TaTiSi (P4/nbm)

This crystal was derived from Ta2Si (I4/mcm) by making a 2 + 2 superlattice of Ta and Ti (001) planes.

We optimised the atoms and lattice with plane-wave r2SCAN in our DFT code, keeping the symmetry. For comparison we relaxed it with the hybrid HSE06 (our DFT code), the machine-learned potential PET-MAD-S 1.6 and the hybrid HSE03 (our DFT code).

Computing times, on virtual CPUs of a shared AMD EPYC server
Method | k-points | One run
r2SCAN (our DFT code) | 5×5×3 | 70 s on 1 CPU
r2SCAN (VASP) | 5×5×3 | not given
rMS-RPBEl (VASP) | 5×5×3 | not given
r2SCAN+SOC (our DFT code) | 5×5×3 | 1.7 min on 4 CPUs
HSE06 (our DFT code) | 5×5×3 | 78 s on 8 CPUs
HSE03 (our DFT code) | 5×5×3 | 72 s on 8 CPUs
PET-MAD-S 1.6 | n/a | under 1 s on 1 CPU
PBEsol+DMFT (w2dynamics) | 6×6×4 | not given
One run is the wall time to compute the 24-atom cell from scratch, at fixed geometry with those k-points, plus any analysis of its bands, orbitals and charges, which differs between methods. DMFT's k-points and times are for primitive cells, which can have fewer atoms, and one run covers its bands and all the iterations of its loop.

HSE06 tends to make a metal's bands too wide and its moments too large, so a GGA is often nearer to measurement. HSE03 tends to make a metal's bands too wide and its moments too large, so a GGA is often nearer to measurement. HSE03 is the screened hybrid HSE with about the range that was first printed for it, which is shorter than HSE06's. The density of states is a broadened average over interpolated bands, and can be 20% or more from the value at the Fermi level itself.

Tetragonal, P4/nbm (No. 125, origin choice 1), with a = 6.134 Å, c = 10.011 Å
Si 2a (0, 0, 0), 2b (0, 0, 1/2), 4g (0, 0, 0.2462)
Ti 8m (0.155, 0.345, 0.1238)
Ta 8m (0.338, 0.162, 0.3729)

At 0 K, PET-MAD-S 1.6 finds no imaginary vibration at the zone centre.

Method | Formation energy (eV/atom) | Volume per atom (Å³) | Bulk modulus (GPa) | Density of states within 0.4 eV of E_F (states/eV per atom)
r2SCAN | −0.686 | 15.70 | n/a | 0.55
HSE06 | −0.730 | 15.62 | n/a | 0.42
PET-MAD-S 1.6 | −0.688 | 15.75 | 151 | n/a
HSE03 | n/a | 15.65 | n/a | 0.46

It has no band gap in r2SCAN, and the states at the Fermi level are mainly Ti d and Ta d. It has none in HSE06 or HSE03 either. Dynamical mean-field theory (PBEsol+DMFT in w2dynamics; U = 3.7 eV and J = 0.57 eV on Ti d) describes the paramagnet at 600 K. Such results depend on U and J. The paramagnet is a Fermi liquid. It has a mass enhancement of 1.1 and no large unscreened d moment.